Relaxed structures: W2SSe3

In W2SSe3, one S atom in 4 was replaced by Br, Te or Bi. All runs used one cell of 24 atoms, in which the atoms and the lattice relaxed.

Br substituting for S in W2SSe3 (P3m1), 1 in 4, spin-polarized, relaxed in PBE+D3(BJ) (VASP):
{"group": "P3m1", "cell": {"a": 6.502, "c": 12.709}, "sites": [["Br", "1c", "2/3", "1/3", 0.3941], ["S", "3d", 0.1661, 0.3322, 0.3751], ["Se", "1a", 0, 0, 0.6149], ["Se", "1a", 0, 0, 0.8831], ["Se", "1c", "2/3", "1/3", 0.1233], ["Se", "3d", 0.0012, 0.5006, 0.6156], ["Se", "3d", 0.1669, 0.3337, 0.1176], ["Se", "3d", 0.5002, 0.0003, 0.8828], ["W", "1a", 0, 0, 0.254], ["W", "1c", "2/3", "1/3", 0.7489], ["W", "3d", 0.0097, 0.5048, 0.2537], ["W", "3d", 0.1663, 0.3326, 0.7492]]}

Te substituting for S in W2SSe3 (P3m1), 1 in 4, relaxed in PBE+D3(BJ) (VASP):
{"group": "P3m1", "cell": {"a": 6.534, "c": 12.846}, "sites": [["S", "3d", 0.1666, 0.3332, 0.3695], ["Se", "1a", 0, 0, 0.6189], ["Se", "1a", 0, 0, 0.8834], ["Se", "1c", "2/3", "1/3", 0.1222], ["Se", "3d", 0.0025, 0.5012, 0.6199], ["Se", "3d", 0.1658, 0.3315, 0.1172], ["Se", "3d", 0.5004, 0.0008, 0.883], ["Te", "1c", "2/3", "1/3", 0.3988], ["W", "1a", 0, 0, 0.2509], ["W", "1c", "2/3", "1/3", 0.7506], ["W", "3d", 0.0068, 0.5034, 0.2505], ["W", "3d", 0.1662, 0.3325, 0.7517]]}

Bi substituting for S in W2SSe3 (P3m1), 1 in 4, spin-polarized, relaxed in PBE+D3(BJ) (VASP):
{"group": "P3m1", "cell": {"a": 6.525, "c": 12.986}, "sites": [["Bi", "1c", "2/3", "1/3", 0.4115], ["S", "3d", 0.1662, 0.3325, 0.364], ["Se", "1a", 0, 0, 0.6221], ["Se", "1a", 0, 0, 0.8847], ["Se", "1c", "2/3", "1/3", 0.1187], ["Se", "3d", 0.003, 0.5015, 0.6235], ["Se", "3d", 0.1661, 0.3321, 0.1155], ["Se", "3d", 0.5004, 0.0008, 0.884], ["W", "1a", 0, 0, 0.2475], ["W", "1c", "2/3", "1/3", 0.7528], ["W", "3d", 0.0019, 0.501, 0.2466], ["W", "3d", 0.166, 0.3319, 0.754]]}
